Computed properties of SrMgAu2Sn2 (P-3m1)

This crystal was built from SrMgAu2Ga2 (P-3m1) by replacing Ga by Sn.

Method
We optimised the atoms and lattice with plane-wave r2SCAN in our DFT code, keeping the symmetry. For comparison we relaxed it with the hybrid HSE06 (our DFT code), PBEsol (our DFT code) and the hybrid HSEsol+SOC (our DFT code).

Computing times, on virtual CPUs of a shared AMD EPYC server
Method | k-points | One run
r2SCAN (our DFT code) | 11×11×6 | 67 s on 1 CPU
r2SCAN (GPAW) | 11×11×6 | not given
PBEsol (our DFT code) | 11×11×6 | 38 s on 1 CPU
r2SCAN+SOC (our DFT code) | 11×11×6 | 59 s on 2 CPUs
HSEsol+SOC (our DFT code) | 9×9×5 | 2.6 min on 16 CPUs
HSE06 (our DFT code) | 9×9×5 | 38 s on 8 CPUs
One run is the wall time to compute the 6-atom cell from scratch, at fixed geometry with those k-points, plus any analysis of its bands, orbitals and charges, which differs between methods.

HSE06 tends to make a metal's bands too wide and its moments too large, so a GGA is often nearer to measurement. HSEsol+SOC tends to make a metal's bands too wide and its moments too large, so a GGA is often nearer to measurement. HSEsol is HSE06's screened hybrid on PBEsol in place of PBE. The density of states is a broadened average over interpolated bands, and can be 20% or more from the value at the Fermi level itself.

Structure
Trigonal, P-3m1 (No. 164), with a = 4.679 Å, c = 7.625 Å
Mg 1b (0, 0, 1/2)
Sn 2d (2/3, 1/3, 0.277)
Sr 1a (0, 0, 0)
Au 2d (1/3, 2/3, 0.321)

Properties
Formation energy (eV/atom): r2SCAN gives −0.568, HSE06 gives −0.541, PBEsol gives −0.570
Volume per atom (Å³): r2SCAN gives 24.10, HSE06 gives 24.10, PBEsol gives 23.43, HSEsol+SOC gives 23.17
Bulk modulus (GPa): HSE06 gives 61, PBEsol gives 63
Density of states at E_F (states/eV per atom): r2SCAN gives 0.33, HSE06 gives 0.30, PBEsol gives 0.34, HSEsol+SOC gives 0.28
Shear modulus (GPa): PBEsol gives 21
Debye temperature from elasticity (K): PBEsol gives 179
Highest phonon at Γ (cm⁻¹): r2SCAN gives 191, HSE06 gives 191, PBEsol gives 195

It has no band gap in r2SCAN. It has none in HSEsol+SOC or HSE06 either. The machine-learned potential SevenNet-0 disagrees on the Debye temperature from elasticity, giving 132 K.

Stability
At 0 K, r2SCAN finds no imaginary vibration at the zone centre.